Relaxed structures: MnSn2

In MnSn2, every Sn atom was replaced by Si or Ge. Each began in the structure of MnSn2, and the atoms and the lattice relaxed within its symmetry.

MnSn2 (I4/mcm), spin-polarized, relaxed in PBE:
{"group": "I4/mcm", "cell": {"a": 6.644, "c": 5.413}, "sites": [["Mn", "4a", 0, 0, 0.25], ["Sn", "8h", 0.165, 0.335, 0]]}

MnSi2 (I4/mcm), relaxed in PBE:
{"group": "I4/mcm", "cell": {"a": 5.683, "c": 4.66}, "sites": [["Mn", "4a", 0, 0, 0.25], ["Si", "8h", 0.1525, 0.3475, 0.5]]}

MnGe2 (I4/mcm), spin-polarized, relaxed in PBE:
{"group": "I4/mcm", "cell": {"a": 5.952, "c": 5.012}, "sites": [["Ge", "8h", 0.1572, 0.3428, 0.5], ["Mn", "4a", 0, 0, 0.25]]}
